Relaxed structures: Mg5ZnIn2

One point defect at a time was put into Mg5ZnIn2: In-on-Mg antisite (next to 4 In, 6 Mg and 2 Zn); Zn vacancy; In vacancy. The perfect cell has 32 atoms. Its lattice was held, and the atoms relaxed.

Mg5ZnIn2 (C2/m), relaxed in r2SCAN:
{"group": "C2/m", "cell": {"a": 6.272, "b": 6.272, "c": 9.25, "beta": 109.82}, "sites": [["In", "4i", 0.2488, 0, 0.4973], ["Mg", "2a", 0, 0, 0], ["Mg", "8j", 0.1302, 0.2501, 0.7607], ["Zn", "2b", 0, 0.5, 0]]}

Mg5ZnIn2 (C2/m), relaxed in PBEsol:
{"group": "C2/m", "cell": {"a": 6.252, "b": 6.252, "c": 9.241, "beta": 109.77}, "sites": [["In", "4i", 0.2487, 0, 0.4977], ["Mg", "2a", 0, 0, 0], ["Mg", "8j", 0.1304, 0.25, 0.7606], ["Zn", "2b", 0, 0.5, 0]]}

A neutral In-on-Mg antisite (next to 4 In, 6 Mg and 2 Zn) in Mg5ZnIn2 (C2/m), 32-atom cell, relaxed in r2SCAN:
32
Lattice="-8.8704 0 0 0 8.8704 0 2.2176 2.2176 -8.7019" pbc="T T T"
Mg -6.639 2.219 -8.683
Mg -6.65 6.652 -8.688
Zn -4.426 8.876 -8.678
Zn -0.005 8.869 -8.686
In -2.212 4.436 -6.87
Mg -4.414 2.243 -6.605
Mg -0.023 2.237 -6.617
Mg -6.654 4.433 -6.609
Mg -4.414 6.629 -6.609
Mg -0.019 6.636 -6.619
Mg -6.65 8.871 -6.607
Mg -2.222 8.871 -6.542
In -6.654 2.214 -4.361
In -2.21 6.649 -4.354
In -6.662 6.653 -4.384
In -2.221 2.223 -4.329
In -4.431 4.421 -4.313
In 0.002 4.44 -4.323
In -4.444 8.885 -4.304
In 0.005 8.865 -4.314
Mg -4.448 6.654 -2.153
Mg 0.006 2.216 -2.097
Mg -6.658 4.436 -2.068
Mg -2.212 4.445 -2.078
Mg 0.013 6.655 -2.062
Mg -6.657 8.868 -2.072
Mg -2.212 8.859 -2.053
Mg -4.441 2.217 -2.009
Zn -2.117 2.222 -0.064
Zn -6.76 2.21 -0.049
Mg -4.436 4.561 -0.018
Mg -4.448 8.744 -0.012

A neutral In-on-Mg antisite (next to 4 In, 6 Mg and 2 Zn) in Mg5ZnIn2 (C2/m), 32-atom cell, relaxed in PBEsol:
32
Lattice="-8.8415 0 0 0 8.8415 0 2.2104 2.2104 -8.6964" pbc="T T T"
Mg -6.619 2.215 -8.681
Mg -6.626 6.627 -8.686
Zn -4.412 8.846 -8.674
Zn -0.006 8.843 -8.685
In -2.206 4.42 -6.806
Mg -4.406 2.23 -6.599
Mg -0.017 2.225 -6.612
Mg -6.632 4.419 -6.603
Mg -4.406 6.613 -6.603
Mg -0.015 6.617 -6.615
Mg -6.629 8.841 -6.609
Mg -2.213 8.841 -6.556
In -6.632 2.206 -4.359
In -6.638 6.633 -4.377
In -2.212 2.212 -4.328
In -4.417 4.411 -4.313
In 0.003 4.427 -4.322
In -2.204 6.632 -4.346
In 0.005 8.835 -4.322
In -4.429 8.852 -4.31
Mg 0.006 2.209 -2.1
Mg -6.635 4.423 -2.072
Mg -2.205 4.429 -2.077
Mg -4.432 6.634 -2.133
Mg 0.011 6.635 -2.061
Mg -6.634 8.838 -2.075
Mg -2.205 8.831 -2.056
Mg -4.426 2.209 -2.028
Zn -2.124 2.213 -0.061
Zn -6.725 2.204 -0.047
Mg -4.424 4.513 -0.015
Mg -4.433 8.747 -0.01

A neutral Zn vacancy in Mg5ZnIn2 (C2/m), 32-atom cell, relaxed in r2SCAN:
{"group": "C2/m", "cell": {"a": 12.545, "b": 12.545, "c": 9.25, "beta": 109.82}, "sites": [["In", "4i", 0.1204, 0, 0.4876], ["In", "4i", 0.1288, 0.5, 0.5078], ["In", "8j", 0.1248, 0.2488, 0.4984], ["Mg", "4g", 0, 0.2648, 0], ["Mg", "4i", 0.2353, 0.5, 0.0008], ["Mg", "8j", 0.0617, 0.3752, 0.7517], ["Mg", "8j", 0.0692, 0.1263, 0.7676], ["Mg", "8j", 0.1838, 0.1272, 0.23], ["Mg", "8j", 0.1878, 0.3763, 0.2506], ["Zn", "2b", 0, 0.5, 0], ["Zn", "4e", 0.25, 0.25, 0]]}

A neutral Zn vacancy in Mg5ZnIn2 (C2/m), 32-atom cell, relaxed in PBEsol:
{"group": "C2/m", "cell": {"a": 12.504, "b": 12.504, "c": 9.241, "beta": 109.77}, "sites": [["In", "4i", 0.1211, 0, 0.4892], ["In", "4i", 0.1282, 0.5, 0.5071], ["In", "8j", 0.1248, 0.249, 0.4987], ["Mg", "4g", 0, 0.2631, 0], ["Mg", "4i", 0.2369, 0.5, 0.0008], ["Mg", "8j", 0.0623, 0.3752, 0.7529], ["Mg", "8j", 0.0684, 0.126, 0.7672], ["Mg", "8j", 0.1836, 0.1267, 0.2309], ["Mg", "8j", 0.1873, 0.376, 0.2491], ["Zn", "2b", 0, 0.5, 0], ["Zn", "4e", 0.25, 0.25, 0]]}

A neutral In vacancy in Mg5ZnIn2 (C2/m), 32-atom cell, relaxed in r2SCAN:
31
Lattice="-8.8704 0 0 0 8.8704 0 2.2176 2.2176 -8.7019" pbc="T T T"
Mg -2.239 2.261 -8.692
Zn -4.443 4.428 -8.695
Mg -6.609 6.631 -8.692
Mg -2.256 6.615 -8.686
Mg -4.438 2.217 -6.582
Mg 0 2.219 -6.62
Mg -6.654 4.433 -6.582
Mg -2.219 4.459 -6.558
Mg -4.411 6.651 -6.558
Mg -0.02 6.653 -6.62
Mg -6.652 8.871 -6.62
Mg -2.218 8.851 -6.62
In -6.658 2.213 -4.387
In -2.215 2.207 -4.378
In -6.663 6.656 -4.378
In -0.065 8.805 -4.355
In -4.365 4.505 -4.304
In -0.071 4.505 -4.325
In -4.365 8.799 -4.325
Mg -4.441 2.216 -2.119
Mg 0.009 2.215 -2.124
Mg -6.654 4.43 -2.119
Mg -2.217 4.439 -2.067
Mg -4.431 6.653 -2.067
Mg -0.003 6.657 -2.098
Mg -6.655 8.879 -2.124
Mg -2.214 8.868 -2.098
Mg -8.85 0.021 -0.005
Zn -2.206 2.189 -0.011
Zn -6.681 6.665 -0.011
Zn -2.196 6.674 -0.039

A neutral In vacancy in Mg5ZnIn2 (C2/m), 32-atom cell, relaxed in PBEsol:
31
Lattice="-8.8415 0 0 0 8.8415 0 2.2104 2.2104 -8.6964" pbc="T T T"
Mg -2.235 2.257 -8.685
Zn -4.429 4.413 -8.691
Mg -6.585 6.606 -8.685
Mg -2.251 6.59 -8.689
Mg -4.423 2.21 -6.569
Mg -0.001 2.212 -6.609
Mg -6.632 4.419 -6.569
Mg -0.021 6.63 -6.613
Mg -6.63 8.84 -6.609
Mg -2.211 8.82 -6.613
Mg -2.212 4.448 -6.55
Mg -4.394 6.629 -6.55
In -6.638 2.204 -4.383
In -2.206 2.202 -4.371
In -6.64 6.635 -4.371
In -0.072 8.769 -4.352
In -4.349 4.493 -4.307
In -0.074 4.496 -4.327
In -4.346 8.767 -4.327
Mg -4.424 2.208 -2.128
Mg 0.007 2.209 -2.132
Mg -6.634 4.418 -2.128
Mg -2.208 4.432 -2.073
Mg -4.409 6.633 -2.073
Mg -0.01 6.635 -2.097
Mg -6.633 8.848 -2.132
Mg -2.206 8.831 -2.097
Mg -8.817 0.025 -0.003
Zn -2.199 2.185 -0.01
Zn -6.657 6.642 -0.01
Zn -2.189 6.652 -0.025
